Relaxed structures: CoNiPBr

In CoNiPBr, every Br atom was replaced by Cl or I. Each began in the structure of CoNiPBr, and the atoms and the lattice relaxed within its symmetry.

CoNiPI (P3m1), held on the lattice of CoNiPBr, spin-polarized, relaxed in PBE (VASP):
{"group": "P3m1", "cell": {"a": 3.39, "c": 7.205}, "sites": [["Co", "1b", "1/3", "2/3", 0.0594], ["I", "1c", "2/3", "1/3", 0.8447], ["Ni", "1c", "2/3", "1/3", 0.4894], ["P", "1b", "1/3", "2/3", 0.3567]]}
